Relaxed structures: Rb2Zn2OS2

One point defect at a time was put into Rb2Zn2OS2: S vacancy; Zn vacancy; Rb vacancy. The perfect cell has 28 atoms. Its lattice was held, and the atoms relaxed.

Rb2Zn2OS2 (C2/m), relaxed in r2SCAN:
{"group": "C2/m", "cell": {"a": 12.033, "b": 3.921, "c": 7.641, "beta": 121.25}, "sites": [["O", "2a", 0, 0, 0], ["Rb", "4i", 0.055, 0.5, 0.315], ["S", "4i", 0.2017, 0, 0.7671], ["Zn", "4i", 0.1746, 0, 0.0655]]}

Rb2Zn2OS2 (C2/m), relaxed in PBEsol:
{"group": "C2/m", "cell": {"a": 11.952, "b": 3.889, "c": 7.571, "beta": 121.37}, "sites": [["O", "2a", 0, 0, 0], ["Rb", "4i", 0.0551, 0.5, 0.313], ["S", "4i", 0.2001, 0, 0.7646], ["Zn", "4i", 0.1759, 0, 0.066]]}

Rb2Zn2OS2 (C2/m), relaxed in r2SCAN+D3(BJ):
{"group": "C2/m", "cell": {"a": 11.973, "b": 3.893, "c": 7.555, "beta": 121.37}, "sites": [["O", "2a", 0, 0, 0], ["Rb", "4i", 0.0557, 0.5, 0.3171], ["S", "4i", 0.2003, 0, 0.7636], ["Zn", "4i", 0.1753, 0, 0.0665]]}

A neutral S vacancy in Rb2Zn2OS2 (C2/m), 28-atom cell, relaxed in r2SCAN:
27
Lattice="0 -7.843 0 3.9627 -3.9215 -6.5336 8.0701 3.9215 6.5319" pbc="T T T"
O 3.962 -3.921 -6.485
Rb 3.417 -9.731 -4.543
Rb 3.417 -5.955 -4.543
Rb 6.594 -3.921 -2.065
Rb 6.522 -7.843 -2.011
S 9.38 -5.877 -1.498
S 9.38 -1.966 -1.498
S 3.337 -7.843 -1.446
Zn 10.303 -3.921 -0.489
Zn 10.187 -7.843 -0.392
Zn 4.077 -5.676 -0.356
Zn 4.077 -2.167 -0.356
O 0.15 -3.921 -0.112
O 5.954 -5.813 -0.01
O 5.954 -2.03 -0.01
Zn 2.081 -3.921 0.21
Zn 7.813 -5.848 0.416
Zn 7.813 -1.995 0.416
Zn 1.862 0 0.471
S 8.716 -3.921 1.49
S 8.634 0 1.51
S 2.638 -5.884 1.615
S 2.638 -1.959 1.615
Rb 5.37 0 1.987
Rb 5.441 -3.921 2.161
Rb 8.666 -2.02 4.451
Rb 8.666 2.02 4.451

A neutral S vacancy in Rb2Zn2OS2 (C2/m), 28-atom cell, relaxed in PBEsol:
27
Lattice="0 -7.7787 0 3.9382 -3.8894 -6.4665 8.0135 3.8894 6.4608" pbc="T T T"
O 3.938 -3.889 -6.418
Rb 3.405 -9.652 -4.51
Rb 3.405 -5.906 -4.51
Rb 6.468 -7.779 -1.986
Rb 6.55 -3.889 -2.035
S 9.309 -5.829 -1.501
S 9.309 -1.949 -1.501
S 3.309 -7.779 -1.442
Zn 10.219 -3.889 -0.487
Zn 10.107 -7.779 -0.396
Zn 4.037 -5.635 -0.363
Zn 4.037 -2.143 -0.363
O 0.149 -3.889 -0.108
O 5.913 -5.769 -0.015
O 5.913 -2.009 -0.015
Zn 2.075 -3.889 0.222
Zn 7.771 -5.804 0.41
Zn 7.771 -1.975 0.41
Zn 1.861 0 0.476
S 8.669 -3.889 1.48
S 8.582 0 1.505
S 2.625 -5.834 1.616
S 2.625 -1.945 1.616
Rb 5.337 0 1.948
Rb 5.412 -3.889 2.118
Rb 8.598 -2.003 4.415
Rb 8.598 2.003 4.415

A neutral S vacancy in Rb2Zn2OS2 (C2/m), 28-atom cell, relaxed in r2SCAN+D3(BJ):
27
Lattice="0 -7.787 0 3.9375 -3.8935 -6.4478 8.0358 3.8935 6.4563" pbc="T T T"
O 3.937 -3.893 -6.396
Rb 3.395 -9.669 -4.45
Rb 3.395 -5.905 -4.45
Rb 6.568 -3.893 -2.054
Rb 6.492 -7.787 -1.992
S 9.33 -5.834 -1.493
S 9.33 -1.953 -1.493
S 3.322 -7.787 -1.448
Zn 10.246 -3.893 -0.472
Zn 10.134 -7.787 -0.384
Zn 4.055 -5.608 -0.37
Zn 4.055 -2.179 -0.37
O 0.146 -3.893 -0.099
O 5.923 -5.767 -0.011
O 5.923 -2.02 -0.011
Zn 2.066 -3.893 0.222
Zn 7.776 -5.805 0.421
Zn 7.776 -1.982 0.421
Zn 1.86 0 0.467
S 8.677 -3.893 1.5
S 8.592 0 1.521
S 2.629 -5.837 1.61
S 2.629 -1.95 1.61
Rb 5.34 0 1.965
Rb 5.418 -3.893 2.15
Rb 8.627 -2.002 4.393
Rb 8.627 2.002 4.393

A neutral Zn vacancy in Rb2Zn2OS2 (C2/m), 28-atom cell, spin-polarized, relaxed in r2SCAN:
27
Lattice="0 -7.843 0 3.9627 -3.9215 -6.5336 8.0701 3.9215 6.5319" pbc="T T T"
Rb 3.469 -9.847 -4.477
Rb 3.469 -5.839 -4.477
Rb 6.56 -3.921 -2.087
Rb 6.631 -7.843 -2.032
S 3.472 -7.843 -1.573
S 3.356 -3.921 -1.582
S 9.338 -5.843 -1.534
S 9.338 -2 -1.534
Zn 9.908 -7.843 -0.467
Zn 4.151 -5.909 -0.425
Zn 10.213 -3.921 -0.41
Zn 4.151 -1.934 -0.425
O 11.753 -7.843 -0.075
O 6.013 -5.848 -0.003
O 0.022 -3.921 -0.02
O 6.013 -1.995 -0.003
Zn 1.873 -3.921 0.38
Zn 7.83 -5.846 0.465
Zn 7.83 -1.997 0.465
S 2.754 -5.738 1.521
S 8.736 -3.921 1.544
S 2.754 -2.105 1.521
S 8.609 0 1.559
Rb 5.373 0 2.027
Rb 5.486 -3.921 2.074
Rb 8.751 -2.045 4.556
Rb 8.751 2.045 4.556

A neutral Zn vacancy in Rb2Zn2OS2 (C2/m), 28-atom cell, spin-polarized, relaxed in PBEsol (doubtful):
27
Lattice="0 -7.7787 0 3.9382 -3.8894 -6.4665 8.0135 3.8894 6.4608" pbc="T T T"
Rb 3.45 -9.811 -4.483
Rb 3.45 -5.746 -4.483
Rb 6.496 -3.889 -2.073
Rb 6.6 -7.779 -2.049
S 3.471 -7.779 -1.627
S 9.243 -5.787 -1.538
S 3.323 -3.889 -1.534
S 9.243 -1.992 -1.538
Zn 9.917 -7.779 -0.466
Zn 4.106 -5.889 -0.418
Zn 10.133 -3.889 -0.41
Zn 4.106 -1.89 -0.418
O 11.705 -7.779 -0.044
O 5.968 -5.808 -0.02
O 0.02 -3.889 0.009
O 5.968 -1.971 -0.02
Zn 7.794 -5.811 0.437
Zn 1.869 -3.889 0.439
Zn 7.794 -1.968 0.437
S 2.737 -5.756 1.494
S 8.661 -3.889 1.527
S 2.737 -2.023 1.494
S 8.545 0 1.536
Rb 5.43 -3.889 2.02
Rb 5.361 0 2.023
Rb 8.677 -2.066 4.598
Rb 8.677 2.066 4.598

A neutral Zn vacancy in Rb2Zn2OS2 (C2/m), 28-atom cell, spin-polarized, relaxed in r2SCAN+D3(BJ):
27
Lattice="0 -7.787 0 3.9375 -3.8935 -6.4478 8.0358 3.8935 6.4563" pbc="T T T"
Rb 3.446 -9.78 -4.407
Rb 3.446 -5.794 -4.407
Rb 6.525 -3.893 -2.077
Rb 6.599 -7.787 -2.018
S 3.449 -7.787 -1.583
S 3.337 -3.893 -1.569
S 9.291 -5.803 -1.528
S 9.291 -1.984 -1.528
Zn 9.873 -7.787 -0.453
Zn 4.125 -5.874 -0.421
Zn 10.159 -3.893 -0.401
Zn 4.125 -1.913 -0.421
O 11.713 -7.787 -0.055
O 5.983 -5.812 0
O 0.022 -3.893 -0.013
O 5.983 -1.975 0
Zn 1.868 -3.893 0.396
Zn 7.795 -5.806 0.472
Zn 7.795 -1.981 0.472
S 2.732 -5.725 1.515
S 2.732 -2.062 1.515
S 8.692 -3.893 1.555
S 8.576 0 1.571
Rb 5.353 0 2.023
Rb 5.449 -3.893 2.058
Rb 8.71 -2.029 4.498
Rb 8.71 2.029 4.498

A neutral Rb vacancy in Rb2Zn2OS2 (C2/m), 28-atom cell, relaxed in r2SCAN:
27
Lattice="0 -7.843 0 3.9627 -3.9215 -6.5336 8.0701 3.9215 6.5319" pbc="T T T"
Rb 3.426 -9.816 -4.459
Rb 3.426 -5.87 -4.459
Rb 6.609 -7.843 -2.071
S 3.37 -7.843 -1.55
S 9.37 -5.899 -1.488
S 3.404 -3.921 -1.548
S 9.37 -1.944 -1.488
Zn 4.231 -5.861 -0.469
Zn 4.231 -1.982 -0.469
Zn 10.2 -7.843 -0.394
Zn 10.178 -3.921 -0.431
O 0.022 -7.843 -0.021
O 5.98 -5.994 0.168
O 5.98 -1.848 0.168
Zn 1.847 -3.921 0.35
Zn 7.827 -5.856 0.377
Zn 7.827 -1.986 0.377
Zn 1.866 0 0.407
S 2.655 -5.859 1.44
S 2.655 -1.984 1.44
S 8.682 -3.921 1.509
S 8.688 0 1.514
Rb 5.42 -3.921 2.053
Rb 5.263 0 2.234
Rb 8.653 -1.965 4.441
Rb 8.653 1.965 4.441
O 8.067 0 6.485

A neutral Rb vacancy in Rb2Zn2OS2 (C2/m), 28-atom cell, relaxed in PBEsol:
27
Lattice="0 -7.7787 0 3.9382 -3.8894 -6.4665 8.0135 3.8894 6.4608" pbc="T T T"
Rb 3.413 -9.734 -4.428
Rb 3.413 -5.823 -4.428
Rb 6.557 -7.779 -2.034
S 3.34 -7.779 -1.551
S 9.297 -5.853 -1.491
S 3.371 -3.889 -1.549
S 9.297 -1.926 -1.491
Zn 4.193 -5.814 -0.469
Zn 4.193 -1.965 -0.469
Zn 10.124 -7.779 -0.399
Zn 10.096 -3.889 -0.435
O 0.026 -7.779 -0.025
O 5.936 -5.956 0.179
O 5.936 -1.823 0.179
Zn 1.846 -3.889 0.342
Zn 7.783 -5.812 0.378
Zn 7.783 -1.967 0.378
Zn 1.868 0 0.402
S 2.647 -5.81 1.438
S 2.647 -1.969 1.438
S 8.631 -3.889 1.502
S 8.643 0 1.51
Rb 5.391 -3.889 2.017
Rb 5.227 0 2.206
Rb 8.585 -1.949 4.4
Rb 8.585 1.949 4.4
O 8.008 0 6.413

A neutral Rb vacancy in Rb2Zn2OS2 (C2/m), 28-atom cell, relaxed in r2SCAN+D3(BJ):
27
Lattice="0 -7.787 0 3.9375 -3.8935 -6.4478 8.0358 3.8935 6.4563" pbc="T T T"
Rb 3.402 -9.745 -4.39
Rb 3.402 -5.829 -4.39
Rb 6.573 -7.787 -2.055
S 3.346 -7.787 -1.545
S 9.32 -5.857 -1.486
S 3.382 -3.893 -1.547
S 9.32 -1.93 -1.486
Zn 4.206 -5.818 -0.469
Zn 4.206 -1.969 -0.469
Zn 10.147 -7.787 -0.389
Zn 10.126 -3.893 -0.426
O 0.022 -7.787 -0.019
O 5.951 -5.949 0.163
O 5.951 -1.838 0.163
Zn 7.792 -5.813 0.381
Zn 1.843 -3.893 0.36
Zn 7.792 -1.974 0.381
Zn 1.859 0 0.419
S 2.648 -5.818 1.455
S 8.644 -3.893 1.517
S 2.648 -1.969 1.455
S 8.645 0 1.521
Rb 5.397 -3.893 2.045
Rb 5.242 0 2.215
Rb 8.616 -1.951 4.382
Rb 8.616 1.951 4.382
O 8.033 0 6.414
